Tetragonal Pb2HfZrO6 from first principles

Pb2HfZrO6 was modelled from Pb2HfTiO6 (I4mm) by replacing Ti by Zr.

Method
Structure relaxed by PBEsol in the program GPAW. Relaxed separately: the machine-learned potential MACE-MPA-0.

Computing times, on virtual CPUs of a shared server
Method | k-points | One run
PBEsol (GPAW) | 8×8×8 | 2.3 min on 8 CPUs
MACE-MPA-0 | n/a | under 1 s on 1 CPU
One run is the wall time to compute the 10-atom cell from scratch, at fixed geometry with those k-points, plus any analysis of its bands, orbitals and charges, which differs between methods.

A machine-learned potential finds that this structure, once disturbed, distorts and gains at least 11 meV per atom. Spin-orbit coupling is left out of the properties listed below, though the crystal holds Pb.

Properties
Band gap (eV): PBEsol gives 2.09
Formation energy (eV/atom): PBEsol gives −2.544, MACE-MPA-0 gives −2.654
Volume per atom (Å³): PBEsol gives 14.26, MACE-MPA-0 gives 14.88
Harmonic-mean electron mass (m_e): PBEsol gives 0.322
Harmonic-mean hole mass (m_e): PBEsol gives 0.56

In PBEsol the gap is indirect; the valence edge is mainly O p and Pb s; the conduction edge is mainly Pb p.

Stability
At 0 K, MACE-MPA-0 finds it unstable, with imaginary vibration at the zone centre (down to 66i cm⁻¹).

Structure
The crystal is tetragonal (I4mm). Its primitive cell in POSCAR format:
Pb2HfZrO6
1.0
-2.907 2.907 4.218
2.907 -2.907 4.218
2.907 2.907 -4.218
O Zr Hf Pb
6 1 1 2
Direct
0.5595 0.5595 0.4995
0.06 0.06 0.5005
0.5595 0.06 0
0.06 0.5595 0
0.5394 0.5394 0
0.0397 0.0397 0
0.7736 0.7736 0
0.2748 0.2748 0
0.9888 0.4888 0.5
0.4888 0.9888 0.5

Hf has 6 O at 1.98 to 2.23 Å; Zr has 6 O at 1.98 to 2.24 Å; Pb has 8 O at 2.55 to 2.94 Å.